Relaxed structures: NaSbTe2

The Na and Sb atoms of NaSbTe2 were arranged in different patterns on the sites that they share. All patterns used one cell of 16 atoms with 8 of these sites, and the atoms and the lattice relaxed.

NaSbTe2 (C2/c), relaxed in HSE06 (VASP):
{"group": "C2/c", "cell": {"a": 8.845, "b": 9.268, "c": 7.684, "beta": 122.37}, "sites": [["Na", "4e", 0, 0.3601, 0.25], ["Sb", "4e", 0, 0.0928, 0.75], ["Te", "8f", 0.2324, 0.1007, 0.2277]]}

NaSbTe2 (C2/c), relaxed in r2SCAN (VASP):
{"group": "C2/c", "cell": {"a": 8.87, "b": 9.293, "c": 7.724, "beta": 122.93}, "sites": [["Na", "4e", 0, 0.3625, 0.25], ["Sb", "4e", 0, 0.0886, 0.75], ["Te", "8f", 0.236, 0.1051, 0.2311]]}

NaSbTe2 (Fdd2), relaxed in HSE06 (VASP):
{"group": "Fdd2", "cell": {"a": 8.903, "b": 12.857, "c": 9.037}, "sites": [["Na", "8a", 0, 0, 0.375], ["Sb", "8a", 0, 0, 0.9039], ["Te", "16b", 0.0126, 0.2607, 0.3605]]}

NaSbTe2 (Fdd2), relaxed in PBEsol (VASP):
{"group": "Fdd2", "cell": {"a": 8.725, "b": 12.721, "c": 8.852}, "sites": [["Na", "8a", 0, 0, 0.3711], ["Sb", "8a", 0, 0, 0.898], ["Te", "16b", 0.0038, 0.2601, 0.3655]]}

NaSbTe2 (Fdd2), relaxed in r2SCAN (VASP):
{"group": "Fdd2", "cell": {"a": 8.919, "b": 12.85, "c": 9.116}, "sites": [["Na", "8a", 0, 0, 0.3729], ["Sb", "8a", 0, 0, 0.9059], ["Te", "16b", 0.01, 0.259, 0.3606]]}

NaSbTe2 (P1), P1 order with 58% unlike pairs, relaxed in PBEsol (VASP):
16
Lattice="3.2125 -2.889 6.1964 -3.0708 3.4048 6.3738 -6.2652 -6.2862 0.0712" pbc="T T T"
Te 0.065 -1.439 1.643
Sb 0.258 -1.655 4.428
Na -3.038 -4.553 4.685
Te 0.16 -4.514 4.777
Sb -6.078 -1.532 4.8
Te -3.153 -1.309 4.767
Te -6.262 -4.457 4.976
Te -6.245 -1.3 7.839
Na -3.07 -7.469 7.905
Na 0.064 -4.344 7.867
Na -3.117 -1.22 7.943
Te 0.039 -1.096 7.907
Te -3.193 -4.356 7.982
Sb -6.139 -4.253 8.008
Sb 0.103 -1.204 10.746
Te -6.172 -4.351 11.055

NaSbTe2 (P1), P1 order with 58% unlike pairs, relaxed in r2SCAN (VASP):
16
Lattice="3.2803 -2.9511 6.3258 -3.1248 3.4597 6.4927 -6.3705 -6.387 0.0747" pbc="T T T"
Na -6.377 -4.693 1.74
Na -3.151 -1.465 1.699
Te 0.077 -1.5 1.719
Sb 0.325 -1.705 4.472
Na -3.097 -4.634 4.784
Te -3.317 -1.321 4.847
Te 0.182 -4.538 4.853
Sb -6.19 -1.584 4.895
Te -6.346 -4.449 5.082
Te -6.328 -1.354 8.023
Na -3.15 -1.261 8.074
Te 0.055 -1.16 8.126
Te -3.239 -4.459 8.18
Sb -6.188 -4.286 8.159
Sb 0.059 -1.256 10.915
Te -6.316 -4.411 11.255

NaSbTe2 (Amm2), P1 order with 50% unlike pairs, relaxed in PBEsol (VASP):
{"group": "Amm2", "cell": {"a": 8.897, "b": 8.888, "c": 12.42}, "sites": [["Na", "4c", 0.2397, 0, 0.5004], ["Na", "4d", 0, 0.2472, 0.7477], ["Sb", "4c", 0.2445, 0, 0.0008], ["Sb", "4e", 0.5, 0.2472, 0.2444], ["Te", "4c", 0.2621, 0, 0.2454], ["Te", "4c", 0.2663, 0, 0.7562], ["Te", "4d", 0, 0.2312, 0.998], ["Te", "4e", 0.5, 0.2474, 0.007]]}

NaSbTe2 (Amm2), P1 order with 50% unlike pairs, relaxed in r2SCAN (VASP):
{"group": "Amm2", "cell": {"a": 8.973, "b": 8.983, "c": 12.619}, "sites": [["Na", "4c", 0.2571, 0, 0.2495], ["Na", "4e", 0.5, 0.2462, 0.0035], ["Sb", "4c", 0.2594, 0, 0.7491], ["Sb", "4d", 0, 0.2458, 0.5098], ["Te", "4c", 0.2347, 0, 0.9925], ["Te", "4c", 0.2394, 0, 0.5045], ["Te", "4d", 0, 0.2487, 0.7385], ["Te", "4e", 0.5, 0.2312, 0.7526]]}
